Relaxed structures: Bi

In pure Bi, every Bi atom was replaced by Sn or Sb. Each began in the structure of Bi, and the atoms and the lattice relaxed within its symmetry.

Bi (Pm-3m), unstable to distortion according to a learned potential, relaxed in vdW-DF-cx (SIESTA):
{"group": "Pm-3m", "cell": {"a": 3.246}, "sites": [["Bi", "1b", 0.5, 0.5, 0.5]]}

Sn (Pm-3m), unstable to distortion according to a learned potential, relaxed in LDA (ABINIT):
{"group": "Pm-3m", "cell": {"a": 3.008}, "sites": [["Sn", "1b", 0.5, 0.5, 0.5]]}

Sn (Pm-3m), unstable to distortion according to a learned potential, relaxed in vdW-DF-cx (SIESTA):
{"group": "Pm-3m", "cell": {"a": 3.069}, "sites": [["Sn", "1b", 0.5, 0.5, 0.5]]}

Sb (Pm-3m), unstable to distortion according to a learned potential, relaxed in vdW-DF-cx (SIESTA):
{"group": "Pm-3m", "cell": {"a": 3.108}, "sites": [["Sb", "1b", 0.5, 0.5, 0.5]]}
